Relaxed structures: Pb6SnS7

The amount of Se in Pb6SnS7 was varied, by putting it in place of one S atom (next to 5 Pb and 1 Sn) in cells of 28 and 14 atoms. In each cell the atoms and the lattice relaxed.

Pb6SnS7 (R-3), relaxed in HSE06 (our DFT code):
{"group": "R-3", "cell": {"a": 11.129, "c": 10.301}, "sites": [["Pb", "18f", 0.0475, 0.8091, 0.167], ["S", "3a", 0, 0, 0], ["S", "18f", 0.0465, 0.8122, 0.6649], ["Sn", "3b", 0, 0, 0.5]]}

Pb6SnS7 (R-3), relaxed in LDA (CP2K):
{"group": "R-3", "cell": {"a": 10.832, "c": 10.024}, "sites": [["Pb", "18f", 0.0469, 0.8083, 0.166], ["S", "3a", 0, 0, 0], ["S", "18f", 0.0464, 0.8122, 0.6649], ["Sn", "3b", 0, 0, 0.5]]}

Se substituting for S (next to 5 Pb and 1 Sn) in Pb6SnS7 (R-3), 7.14% Se, relaxed in HSE06 (our DFT code) (doubtful: the cells may differ in a second way, such as a distortion that only some of them made, so their differences needn't come from the stated change):
28
Lattice="0.0099 -6.4452 -6.9446 5.5679 -3.2124 6.927 -5.5785 -3.2072 6.9381" pbc="T T T"
Sn -0.004 -6.432 -1.592
S 1.596 -8.271 -0.067
S -2.287 -6.89 -0.109
S 0.764 -4.209 -0.105
S -5.544 -9.629 -0.024
Pb 3.155 -10.166 1.733
Pb 2.371 -5.937 1.748
Pb -0.8 -8.742 1.782
Pb -4.732 -7.339 1.754
Pb -1.603 -4.564 1.787
Pb 1.583 -1.791 1.807
S 0.77 -10.657 3.354
S -3.166 -9.198 3.38
Se 4.009 -7.84 3.424
S -0.005 -6.448 3.439
S -4.013 -4.991 3.385
S 3.261 -3.67 3.365
S -0.786 -2.32 3.402
Pb -3.165 -2.751 5.249
Pb -1.611 -11.001 5.265
Pb 1.545 -8.242 5.273
Pb -2.389 -6.879 5.254
Pb 4.768 -5.479 5.264
Pb 0.759 -4.128 5.257
S 2.398 -6.004 6.845
S -0.841 -8.741 6.869
S -1.586 -4.591 6.861
Sn -0.028 -6.417 8.821

Se substituting for S (next to 5 Pb and 1 Sn) in Pb6SnS7 (R-3), 7.14% Se, relaxed in PBEsol (our DFT code):
28
Lattice="0.0001 -6.3688 -6.8053 5.5143 -3.1835 6.8044 -5.5157 -3.1842 6.8053" pbc="T T T"
Sn 0.025 -6.401 -1.658
S -5.501 -9.524 0.005
S 1.566 -8.182 -0.019
S -2.284 -6.808 -0.05
S 0.758 -4.117 -0.045
Pb 3.123 -10.052 1.679
Pb -0.793 -8.658 1.721
Pb -4.67 -7.257 1.682
Pb 2.338 -5.883 1.693
Pb -1.577 -4.535 1.713
Pb 1.576 -1.815 1.714
S 0.773 -10.521 3.361
S -3.172 -9.105 3.402
Se 3.968 -7.76 3.408
S -0.012 -6.375 3.4
S -3.967 -4.96 3.376
S 3.189 -3.621 3.364
S -0.768 -2.247 3.416
Pb -1.581 -10.902 5.125
Pb 1.526 -8.207 5.134
Pb -2.384 -6.812 5.109
Pb 4.727 -5.416 5.142
Pb 0.79 -4.098 5.108
Pb -3.132 -2.732 5.115
S -0.81 -8.613 6.824
S 2.319 -5.954 6.797
S -1.547 -4.576 6.812
Sn -0.015 -6.368 8.531

Se substituting for S (next to 5 Pb and 1 Sn) in Pb6SnS7 (R-3), 7.14% Se, relaxed in r2SCAN (our DFT code) (doubtful: the cells may differ in a second way, such as a distortion that only some of them made, so their differences needn't come from the stated change):
28
Lattice="0.0115 -6.4537 -6.9466 5.573 -3.2149 6.926 -5.5846 -3.2083 6.9385" pbc="T T T"
Sn -0.002 -6.439 -1.601
S 1.598 -8.28 -0.066
S -2.285 -6.898 -0.108
S 0.765 -4.214 -0.103
S -5.548 -9.639 -0.024
Pb 3.16 -10.175 1.727
Pb -4.735 -7.341 1.749
Pb 2.373 -5.944 1.745
Pb -0.799 -8.75 1.776
Pb -1.606 -4.569 1.784
Pb 1.583 -1.795 1.801
S 0.771 -10.672 3.355
S -3.17 -9.207 3.384
Se 4.016 -7.85 3.426
S -0.004 -6.454 3.441
S -4.018 -4.995 3.387
S 3.266 -3.673 3.365
S -0.786 -2.32 3.407
Pb -2.395 -6.883 5.249
Pb -3.166 -2.751 5.249
Pb -1.614 -11.01 5.258
Pb 1.543 -8.254 5.268
Pb 4.773 -5.482 5.261
Pb 0.764 -4.131 5.253
S 2.398 -6.011 6.847
S -0.842 -8.746 6.873
S -1.584 -4.597 6.868
Sn -0.029 -6.421 8.815

Se substituting for S (next to 5 Pb and 1 Sn) in Pb6SnS7 (R-3), 7.14% Se, relaxed in LDA (CP2K):
28
Lattice="0 -6.276 -6.7007 5.4342 -3.1372 6.6999 -5.4348 -3.1375 6.7002" pbc="T T T"
Sn 0.024 -6.307 -1.634
S -5.421 -9.385 0.003
S 1.548 -8.067 -0.017
S -2.259 -6.711 -0.045
S 0.749 -4.05 -0.041
Pb 3.079 -9.901 1.653
Pb -0.782 -8.53 1.697
Pb -4.603 -7.155 1.657
Pb 2.304 -5.798 1.669
Pb -1.554 -4.469 1.689
Pb 1.552 -1.79 1.686
S 0.765 -10.359 3.313
S -3.12 -8.971 3.346
S -0.01 -6.282 3.347
S -3.905 -4.893 3.326
S 3.136 -3.569 3.316
Se 3.907 -7.641 3.352
S -0.758 -2.22 3.359
Pb -1.555 -10.745 5.048
Pb -2.345 -6.711 5.029
Pb 0.779 -4.039 5.028
Pb -3.088 -2.694 5.039
Pb 1.506 -8.087 5.053
Pb 4.657 -5.338 5.065
S -0.798 -8.491 6.716
S 2.291 -5.865 6.69
S -1.528 -4.504 6.702
Sn -0.013 -6.277 8.398

Se substituting for S (next to 5 Pb and 1 Sn) in Pb6SnS7 (R-3), 14.3% Se, relaxed in HSE06 (our DFT code) (doubtful: the cells may differ in a second way, such as a distortion that only some of them made, so their differences needn't come from the stated change):
14
Lattice="5.5753 3.2291 3.4684 -5.6135 3.2643 3.4975 0.0113 -6.4538 3.446" pbc="T T T"
S -0.806 -2.362 3.425
S 2.432 0.421 3.385
Se -1.567 1.813 3.469
S -5.577 3.255 3.493
Pb 0.809 -4.089 5.195
Pb -3.222 -2.685 5.213
Pb 3.111 2.764 5.196
Pb 3.948 -1.324 5.258
Pb -4.089 1.502 5.308
Pb -0.836 4.236 5.288
Sn -0.066 0.064 5.356
S -2.302 -0.446 6.844
S 0.751 2.225 6.842
S 1.626 -1.853 6.901

Se substituting for S (next to 5 Pb and 1 Sn) in Pb6SnS7 (R-3), 14.3% Se, relaxed in PBEsol (our DFT code):
14
Lattice="5.5256 3.1903 3.4114 -5.5282 3.1881 3.4177 -0.0032 -6.3784 3.4145" pbc="T T T"
S 0.017 -6.353 3.423
S -0.786 -2.251 3.442
S 2.363 0.424 3.391
Se -1.534 1.795 3.421
Pb 0.823 -4.092 5.097
Pb -3.194 -2.709 5.113
Pb 3.924 -1.35 5.142
Pb 3.097 2.694 5.097
Sn -0.016 -0.041 5.181
Pb -4.013 1.361 5.158
Pb -0.803 4.128 5.174
S 1.586 -1.801 6.811
S -2.279 -0.429 6.772
S 0.772 2.245 6.776

Se substituting for S (next to 5 Pb and 1 Sn) in Pb6SnS7 (R-3), 14.3% Se, relaxed in r2SCAN (our DFT code) (doubtful: the cells may differ in a second way, such as a distortion that only some of them made, so their differences needn't come from the stated change):
14
Lattice="5.5804 3.2309 3.4714 -5.6178 3.2642 3.501 0.01 -6.4568 3.4505" pbc="T T T"
S -0.809 -2.357 3.43
S 2.433 0.422 3.387
Se -1.566 1.813 3.472
S -5.583 3.26 3.497
Pb 0.812 -4.094 5.202
Pb -3.227 -2.691 5.22
Pb 3.116 2.762 5.203
Pb 3.949 -1.327 5.262
Pb -4.093 1.492 5.312
Pb -0.834 4.236 5.294
Sn -0.064 0.06 5.36
S 1.622 -1.847 6.908
S -2.303 -0.443 6.85
S 0.75 2.227 6.851

Se substituting for S (next to 5 Pb and 1 Sn) in Pb6SnS7 (R-3), 14.3% Se, relaxed in LDA (CP2K):
14
Lattice="5.4389 3.1405 3.36 -5.4426 3.1414 3.3652 -0.0011 -6.2814 3.3622" pbc="T T T"
S 2.319 0.412 3.338
S 0.014 -6.262 3.367
S -0.78 -2.228 3.379
Se -1.52 1.77 3.362
Pb 0.815 -4.027 5.023
Pb -3.136 -2.661 5.042
Pb 3.061 2.66 5.022
Pb 3.872 -1.327 5.072
Sn -0.001 -0.028 5.102
Pb -3.943 1.343 5.082
Pb -0.788 4.071 5.097
S 1.558 -1.781 6.705
S -2.259 -0.429 6.671
S 0.757 2.208 6.669
